Relaxed structures: K2CeAg2S4

A uniaxial stress strained K2CeAg2S4 along [001]. Positive strain is tensile. The atoms and the rest of the lattice relaxed, so that the only stress is the imposed one.

K2CeAg2S4 (C2/m), -1.5% uniaxial strain along [001], relaxed in r2SCAN (VASP):
{"group": "C2/m", "cell": {"a": 14.964, "b": 4.142, "c": 7.534, "beta": 110.24}, "sites": [["Ag", "4i", 0.1796, 0.5, 0.9835], ["Ce", "2a", 0, 0, 0], ["K", "4i", 0.1362, 0, 0.5678], ["S", "4i", 0.0103, 0.5, 0.7607], ["S", "4i", 0.1941, 0, 0.1959]]}

K2CeAg2S4 (C2/m), -1.5% uniaxial strain along [001], relaxed in PBEsol (GPAW):
{"group": "C2/m", "cell": {"a": 14.727, "b": 4.093, "c": 7.426, "beta": 109.72}, "sites": [["Ag", "4i", 0.1783, 0.5, 0.9835], ["Ce", "2a", 0, 0, 0], ["K", "4i", 0.136, 0, 0.569], ["S", "4i", 0.01, 0.5, 0.7586], ["S", "4i", 0.1947, 0, 0.1962]]}

K2CeAg2S4 (C2/m), -3% uniaxial strain along [001], relaxed in r2SCAN (VASP):
{"group": "C2/m", "cell": {"a": 14.99, "b": 4.155, "c": 7.419, "beta": 109.83}, "sites": [["Ag", "4i", 0.1793, 0.5, 0.9837], ["Ce", "2a", 0, 0, 0], ["K", "4i", 0.1364, 0, 0.5696], ["S", "4i", 0.0107, 0.5, 0.7592], ["S", "4i", 0.1934, 0, 0.1963]]}

K2CeAg2S4 (C2/m), -3% uniaxial strain along [001], relaxed in PBEsol (GPAW):
{"group": "C2/m", "cell": {"a": 14.75, "b": 4.108, "c": 7.312, "beta": 109.33}, "sites": [["Ag", "4i", 0.178, 0.5, 0.9836], ["Ce", "2a", 0, 0, 0], ["K", "4i", 0.1363, 0, 0.5705], ["S", "4i", 0.0104, 0.5, 0.757], ["S", "4i", 0.1941, 0, 0.1966]]}

K2CeAg2S4 (C2/m), -4.5% uniaxial strain along [001], relaxed in r2SCAN (VASP):
{"group": "C2/m", "cell": {"a": 15.021, "b": 4.171, "c": 7.304, "beta": 109.46}, "sites": [["Ag", "4i", 0.1788, 0.5, 0.9838], ["Ce", "2a", 0, 0, 0], ["K", "4i", 0.1367, 0, 0.5716], ["S", "4i", 0.0109, 0.5, 0.7576], ["S", "4i", 0.1928, 0, 0.1963]]}

K2CeAg2S4 (C2/m), -4.5% uniaxial strain along [001], relaxed in PBEsol (GPAW):
{"group": "C2/m", "cell": {"a": 14.781, "b": 4.124, "c": 7.199, "beta": 108.97}, "sites": [["Ag", "4i", 0.1775, 0.5, 0.9838], ["Ce", "2a", 0, 0, 0], ["K", "4i", 0.1366, 0, 0.5723], ["S", "4i", 0.0106, 0.5, 0.7554], ["S", "4i", 0.1935, 0, 0.1967]]}

K2CeAg2S4 (C2/m), -4.5% uniaxial strain along [001], other dimensions held, relaxed in r2SCAN (VASP):
{"group": "C2/m", "cell": {"a": 14.865, "b": 4.13, "c": 7.304, "beta": 109.88}, "sites": [["Ag", "4i", 0.1789, 0.5, 0.9837], ["Ce", "2a", 0, 0, 0], ["K", "4i", 0.1359, 0, 0.5705], ["S", "4i", 0.0098, 0.5, 0.7553], ["S", "4i", 0.1943, 0, 0.1999]]}

K2CeAg2S4 (C2/m), -4.5% uniaxial strain along [001], other dimensions held, relaxed in PBEsol (GPAW):
{"group": "C2/m", "cell": {"a": 14.629, "b": 4.081, "c": 7.199, "beta": 109.35}, "sites": [["Ag", "4i", 0.1777, 0.5, 0.9836], ["Ce", "2a", 0, 0, 0], ["K", "4i", 0.1358, 0, 0.5712], ["S", "4i", 0.0096, 0.5, 0.753], ["S", "4i", 0.1949, 0, 0.2005]]}
